Relaxed structures: TiS3

Shear strain was applied to TiS3 between [100] and [010]. The strain is the decrease of the right angle between them, in hundredths of a radian. Only the atoms relaxed in the strained cells.

TiS3 (P21/m), +1.8% shear strain between [100] and [010], relaxed in HSE06+D3 (VASP):
{"group": "P-1", "cell": {"a": 3.378, "b": 4.946, "c": 8.901, "alpha": 83.1, "beta": 89.87, "gamma": 88.97}, "sites": [["S", "2i", 0.2427, 0.3832, 0.8191], ["S", "2i", 0.2499, 0.2608, 0.4511], ["S", "2i", 0.2571, 0.9766, 0.8169], ["Ti", "2i", 0.2501, 0.7822, 0.3498]]}

TiS3 (P21/m), +1.8% shear strain between [100] and [010], relaxed in rev-vdW-DF2 (VASP):
{"group": "P-1", "cell": {"a": 3.396, "b": 4.966, "c": 8.771, "alpha": 82.81, "beta": 89.87, "gamma": 88.97}, "sites": [["S", "2i", 0.241, 0.3813, 0.8283], ["S", "2i", 0.2497, 0.2617, 0.4491], ["S", "2i", 0.2586, 0.9688, 0.8237], ["Ti", "2i", 0.2501, 0.7837, 0.3462]]}

TiS3 (P21/m), +1.8% shear strain between [100] and [010], relaxed in r2SCAN+D3(BJ) (VASP):
{"group": "P-1", "cell": {"a": 3.4, "b": 4.974, "c": 8.767, "alpha": 82.65, "beta": 89.87, "gamma": 88.97}, "sites": [["S", "2i", 0.2426, 0.3772, 0.8273], ["S", "2i", 0.2499, 0.2618, 0.4497], ["S", "2i", 0.257, 0.971, 0.8232], ["Ti", "2i", 0.2501, 0.7842, 0.347]]}

TiS3 (P21/m), +1.8% shear strain between [100] and [010], relaxed in LDA (SIESTA):
{"group": "P-1", "cell": {"a": 3.349, "b": 4.855, "c": 8.573, "alpha": 82.4, "beta": 89.87, "gamma": 88.97}, "sites": [["S", "2i", 0.2375, 0.3809, 0.8337], ["S", "2i", 0.2475, 0.2626, 0.4477], ["S", "2i", 0.2612, 0.956, 0.8266], ["Ti", "2i", 0.2498, 0.7864, 0.3433]]}

TiS3 (P21/m), +3.6% shear strain between [100] and [010], relaxed in HSE06+D3 (VASP):
{"group": "P-1", "cell": {"a": 3.379, "b": 4.946, "c": 8.901, "alpha": 83.1, "beta": 89.75, "gamma": 87.94}, "sites": [["S", "2i", 0.2368, 0.3835, 0.819], ["S", "2i", 0.25, 0.2608, 0.4511], ["S", "2i", 0.263, 0.9767, 0.817], ["Ti", "2i", 0.2501, 0.7822, 0.3498]]}

TiS3 (P21/m), +3.6% shear strain between [100] and [010], relaxed in rev-vdW-DF2 (VASP):
{"group": "P-1", "cell": {"a": 3.396, "b": 4.966, "c": 8.771, "alpha": 82.81, "beta": 89.74, "gamma": 87.94}, "sites": [["S", "2i", 0.2336, 0.3814, 0.8283], ["S", "2i", 0.2495, 0.2617, 0.4491], ["S", "2i", 0.2657, 0.9688, 0.8238], ["Ti", "2i", 0.2502, 0.7837, 0.3462]]}

TiS3 (P21/m), +3.6% shear strain between [100] and [010], relaxed in r2SCAN+D3(BJ) (VASP):
{"group": "P-1", "cell": {"a": 3.4, "b": 4.975, "c": 8.767, "alpha": 82.64, "beta": 89.74, "gamma": 87.94}, "sites": [["S", "2i", 0.2354, 0.3773, 0.8273], ["S", "2i", 0.2498, 0.2618, 0.4498], ["S", "2i", 0.264, 0.9709, 0.8234], ["Ti", "2i", 0.2502, 0.7843, 0.347]]}

TiS3 (P21/m), +3.6% shear strain between [100] and [010], relaxed in LDA (SIESTA):
{"group": "P-1", "cell": {"a": 3.35, "b": 4.855, "c": 8.573, "alpha": 82.4, "beta": 89.73, "gamma": 87.94}, "sites": [["S", "2i", 0.2299, 0.3808, 0.8342], ["S", "2i", 0.2462, 0.2624, 0.4477], ["S", "2i", 0.2682, 0.956, 0.8266], ["Ti", "2i", 0.2498, 0.786, 0.3432]]}

TiS3 (P21/m), +5.4% shear strain between [100] and [010], relaxed in HSE06+D3 (VASP):
{"group": "P-1", "cell": {"a": 3.379, "b": 4.947, "c": 8.901, "alpha": 83.1, "beta": 89.62, "gamma": 86.91}, "sites": [["S", "2i", 0.2306, 0.3834, 0.8191], ["S", "2i", 0.2499, 0.2608, 0.4512], ["S", "2i", 0.2691, 0.9763, 0.8171], ["Ti", "2i", 0.2504, 0.7823, 0.3497]]}

TiS3 (P21/m), +5.4% shear strain between [100] and [010], relaxed in rev-vdW-DF2 (VASP):
{"group": "P-1", "cell": {"a": 3.397, "b": 4.967, "c": 8.771, "alpha": 82.81, "beta": 89.61, "gamma": 86.91}, "sites": [["S", "2i", 0.2271, 0.3816, 0.8283], ["S", "2i", 0.2489, 0.2615, 0.4492], ["S", "2i", 0.2717, 0.9687, 0.824], ["Ti", "2i", 0.2504, 0.7837, 0.3462]]}

TiS3 (P21/m), +5.4% shear strain between [100] and [010], relaxed in r2SCAN+D3(BJ) (VASP):
{"group": "P-1", "cell": {"a": 3.401, "b": 4.976, "c": 8.767, "alpha": 82.64, "beta": 89.61, "gamma": 86.91}, "sites": [["S", "2i", 0.2292, 0.3774, 0.8273], ["S", "2i", 0.2497, 0.2618, 0.4499], ["S", "2i", 0.27, 0.9708, 0.8235], ["Ti", "2i", 0.2503, 0.7844, 0.3469]]}

TiS3 (P21/m), +5.4% shear strain between [100] and [010], relaxed in LDA (SIESTA):
{"group": "P-1", "cell": {"a": 3.35, "b": 4.856, "c": 8.573, "alpha": 82.4, "beta": 89.6, "gamma": 86.91}, "sites": [["S", "2i", 0.2251, 0.3815, 0.8336], ["S", "2i", 0.2478, 0.2625, 0.4478], ["S", "2i", 0.2733, 0.9559, 0.8273], ["Ti", "2i", 0.2503, 0.7864, 0.3431]]}
